Relaxed structures: RhPd2Cu5

Films of RhPd2Cu5 with (100) faces were cut to different thicknesses. Each has the bulk's composition, and bare surfaces. Indices refer to the conventional cell of the ordered crystal (I4/mmm). On the tetragonal axes of the simpler crystal in which Cu and Rh aren't told apart, (100) is of the type {110}. The in-plane lattice was held at the bulk's, and all atoms relaxed.

The (100) surface of RhPd2Cu5 (I4/mmm), 3.8 Å film, relaxed in r2SCAN:
16
Lattice="3.8469 0 0 0 13.7621 0 0 0 14.8918" pbc="T T F"
Cu 0 1.747 6.442
Pd 1.924 3.524 6.439
Pd 1.924 10.238 6.439
Cu 0 12.015 6.442
Cu 1.924 0 6.455
Cu 0 5.208 6.678
Rh 1.924 6.881 6.702
Cu 0 8.554 6.678
Rh 0 0 8.189
Cu 1.924 1.673 8.213
Cu 1.924 12.089 8.213
Cu 0 6.881 8.437
Pd 0 3.357 8.453
Cu 1.924 5.134 8.45
Cu 1.924 8.628 8.45
Pd 0 10.405 8.453

The (100) surface of RhPd2Cu5 (I4/mmm), 3.8 Å film, relaxed in PBEsol:
16
Lattice="3.7831 0 0 0 14.0063 0 0 0 14.8918" pbc="T T F"
Cu 1.892 0 6.441
Cu 0 1.786 6.449
Cu 0 12.22 6.449
Pd 1.892 3.588 6.455
Pd 1.892 10.419 6.455
Cu 0 5.303 6.705
Rh 1.892 7.003 6.735
Cu 0 8.703 6.705
Rh 0 0 8.156
Cu 1.892 1.7 8.187
Cu 1.892 12.306 8.187
Pd 0 3.415 8.436
Cu 1.892 5.217 8.443
Cu 1.892 8.789 8.443
Pd 0 10.591 8.436
Cu 0 7.003 8.45

The (100) surface of RhPd2Cu5 (I4/mmm), 5.7 Å film, relaxed in r2SCAN:
24
Lattice="3.8469 0 0 0 13.7621 0 0 0 16.7833" pbc="T T F"
Pd 1.924 3.555 6.396
Pd 1.924 10.207 6.396
Cu 0 5.273 6.515
Rh 1.924 6.881 6.452
Cu 0 8.489 6.515
Cu 0 1.716 6.579
Cu 0 12.046 6.579
Cu 1.924 0 6.68
Rh 0 0 8.392
Cu 1.924 1.802 8.392
Pd 0 3.526 8.392
Cu 1.924 5.265 8.392
Cu 0 6.881 8.392
Cu 1.924 8.497 8.392
Pd 0 10.236 8.392
Cu 1.924 11.96 8.392
Cu 1.924 0 10.104
Cu 0 1.716 10.204
Cu 0 12.046 10.204
Cu 0 5.273 10.269
Rh 1.924 6.881 10.332
Cu 0 8.489 10.269
Pd 1.924 3.555 10.388
Pd 1.924 10.207 10.388

The (100) surface of RhPd2Cu5 (I4/mmm), 5.7 Å film, relaxed in PBEsol:
24
Lattice="3.7831 0 0 0 14.0063 0 0 0 16.7833" pbc="T T F"
Pd 1.892 3.601 6.427
Pd 1.892 10.405 6.427
Rh 1.892 7.003 6.504
Cu 0 1.745 6.608
Cu 0 5.352 6.552
Cu 0 8.654 6.552
Cu 0 12.261 6.608
Cu 1.892 0 6.683
Rh 0 0 8.392
Cu 1.892 1.816 8.392
Pd 0 3.573 8.392
Cu 1.892 5.331 8.392
Cu 0 7.003 8.392
Cu 1.892 8.675 8.392
Pd 0 10.434 8.392
Cu 1.892 12.19 8.392
Cu 1.892 0 10.1
Cu 0 1.745 10.175
Cu 0 5.352 10.231
Cu 0 8.654 10.231
Cu 0 12.261 10.175
Rh 1.892 7.003 10.279
Pd 1.892 3.601 10.356
Pd 1.892 10.405 10.356

The (100) surface of RhPd2Cu5 (I4/mmm), 7.6 Å film, relaxed in r2SCAN:
32
Lattice="3.8469 0 0 0 13.7621 0 0 0 18.6749" pbc="T T F"
Pd 1.924 3.59 6.393
Pd 1.924 10.172 6.393
Cu 1.924 0 6.541
Cu 0.001 1.738 6.488
Cu 0.001 12.025 6.488
Cu 0.001 5.295 6.569
Rh 1.924 6.881 6.555
Cu 0.001 8.467 6.569
Rh 0.001 0 8.276
Cu 1.924 1.732 8.284
Cu 1.924 12.03 8.284
Pd 0.001 3.483 8.362
Cu 1.924 5.236 8.449
Cu 1.924 8.526 8.449
Pd 0.001 10.279 8.362
Cu 0.001 6.881 8.511
Cu 1.924 0 10.164
Cu 0.001 1.645 10.226
Cu 0.001 12.117 10.226
Pd 1.924 3.398 10.313
Pd 1.924 10.364 10.313
Cu 0.001 5.149 10.391
Rh 1.924 6.881 10.399
Cu 0.001 8.613 10.391
Rh 0.001 0 12.12
Cu 1.924 1.586 12.106
Cu 0.001 6.881 12.134
Cu 1.924 12.176 12.106
Cu 1.924 5.144 12.186
Cu 1.924 8.619 12.186
Pd 0.001 3.291 12.282
Pd 0.001 10.471 12.282

The (100) surface of RhPd2Cu5 (I4/mmm), 7.6 Å film, relaxed in PBEsol:
32
Lattice="3.7831 0 0 0 14.0063 0 0 0 18.6749" pbc="T T F"
Pd 1.892 3.625 6.445
Pd 1.892 10.381 6.445
Cu 0.001 1.758 6.543
Cu 0.001 12.248 6.543
Cu 1.892 0 6.58
Cu 0.001 5.373 6.609
Rh 1.892 7.003 6.62
Cu 0.001 8.633 6.609
Rh 0.001 0 8.308
Cu 1.892 1.756 8.312
Cu 1.892 12.25 8.312
Pd 0.001 3.537 8.375
Pd 0.001 10.469 8.375
Cu 1.892 5.311 8.458
Cu 0.001 7.003 8.509
Cu 1.892 8.696 8.458
Cu 1.892 0 10.166
Cu 0.001 1.692 10.216
Cu 0.001 12.314 10.216
Pd 1.892 3.466 10.299
Pd 1.892 10.54 10.299
Cu 0.001 5.247 10.363
Rh 1.892 7.003 10.367
Cu 0.001 8.759 10.363
Rh 0.001 0 12.055
Cu 1.892 1.63 12.066
Cu 1.892 5.245 12.132
Cu 0.001 7.003 12.095
Cu 1.892 8.762 12.132
Cu 1.892 12.376 12.066
Pd 0.001 3.378 12.229
Pd 0.001 10.628 12.229

The (100) surface of RhPd2Cu5 (I4/mmm), 9.5 Å film, relaxed in r2SCAN:
40
Lattice="3.8469 0 0 0 13.7621 0 0 0 20.5664" pbc="T T F"
Pd 1.924 3.499 6.374
Pd 1.924 10.263 6.374
Cu 0.001 1.658 6.527
Cu 0.001 5.256 6.493
Rh 1.924 6.881 6.462
Cu 0.001 8.507 6.493
Cu 0.001 12.104 6.527
Cu 1.924 0 6.609
Pd 0.001 3.469 8.342
Cu 1.924 5.228 8.343
Cu 1.924 8.534 8.343
Pd 0.001 10.293 8.342
Rh 0.001 0 8.397
Cu 1.924 1.72 8.357
Cu 0.001 6.881 8.38
Cu 1.924 12.042 8.357
Cu 1.924 0 10.283
Cu 0.001 1.697 10.283
Pd 1.924 3.481 10.283
Cu 0.001 5.231 10.283
Rh 1.924 6.881 10.283
Cu 0.001 8.531 10.283
Pd 1.924 10.281 10.283
Cu 0.001 12.065 10.283
Rh 0.001 0 12.169
Cu 1.924 1.72 12.209
Pd 0.001 3.469 12.224
Cu 1.924 5.228 12.223
Cu 0.001 6.881 12.187
Cu 1.924 8.534 12.223
Pd 0.001 10.293 12.224
Cu 1.924 12.042 12.209
Cu 1.924 0 13.957
Cu 0.001 1.658 14.039
Cu 0.001 12.104 14.039
Cu 0.001 5.256 14.073
Rh 1.924 6.881 14.105
Cu 0.001 8.507 14.073
Pd 1.924 3.499 14.193
Pd 1.924 10.263 14.193

The (100) surface of RhPd2Cu5 (I4/mmm), 9.5 Å film, relaxed in PBEsol:
40
Lattice="3.7831 0 0 0 14.0063 0 0 0 20.5664" pbc="T T F"
Pd 1.892 3.552 6.438
Pd 1.892 10.454 6.438
Cu 0.001 1.693 6.589
Cu 0.001 5.34 6.561
Rh 1.892 7.003 6.554
Cu 0.001 8.667 6.561
Cu 0.001 12.313 6.589
Cu 1.892 0 6.654
Rh 0.001 0 8.428
Cu 1.892 1.746 8.385
Pd 0.001 3.523 8.372
Cu 1.892 5.304 8.384
Cu 0.001 7.003 8.418
Cu 1.892 8.703 8.384
Pd 0.001 10.484 8.372
Cu 1.892 12.26 8.385
Cu 1.892 0 10.283
Cu 0.001 1.729 10.283
Pd 1.892 3.529 10.283
Cu 0.001 5.309 10.283
Rh 1.892 7.003 10.283
Cu 0.001 8.697 10.283
Pd 1.892 10.477 10.283
Cu 0.001 12.277 10.283
Rh 0.001 0 12.138
Cu 0.001 7.003 12.149
Cu 1.892 1.746 12.181
Pd 0.001 3.523 12.194
Cu 1.892 5.304 12.182
Cu 1.892 8.703 12.182
Pd 0.001 10.484 12.194
Cu 1.892 12.26 12.181
Cu 1.892 0 13.913
Cu 0.001 1.693 13.977
Cu 0.001 5.34 14.006
Rh 1.892 7.003 14.013
Cu 0.001 8.667 14.006
Cu 0.001 12.313 13.977
Pd 1.892 3.552 14.129
Pd 1.892 10.454 14.129
